Relaxed structures: BiSbSeTe2

In BiSbSeTe2, a fraction x of the Se atoms was replaced by S. Every composition used one cell of 15 atoms with 3 of these sites, and the atoms and the lattice relaxed.

BiSbSeTe2 (Cm), relaxed in PBE+D3(BJ) (Quantum ESPRESSO):
{"group": "Cm", "cell": {"a": 7.349, "b": 4.244, "c": 10.11, "beta": 104.0}, "sites": [["Bi", "2a", 0.1059, 0.5, 0.8175], ["Sb", "2a", 0.3946, 0, 0.1842], ["Se", "2a", 0.0018, 0, 0.0056], ["Te", "2a", 0.2114, 0, 0.6335], ["Te", "2a", 0.2862, 0.5, 0.3593]]}

BiSbSTe2 (Cm), relaxed in PBE+D3(BJ) (Quantum ESPRESSO):
{"group": "Cm", "cell": {"a": 7.264, "b": 4.195, "c": 9.976, "beta": 104.03}, "sites": [["Bi", "2a", 0.1092, 0.5, 0.8277], ["S", "2a", 0.0018, 0, 0.0055], ["Sb", "2a", 0.3913, 0, 0.174], ["Te", "2a", 0.2133, 0, 0.6395], ["Te", "2a", 0.2843, 0.5, 0.3532]]}
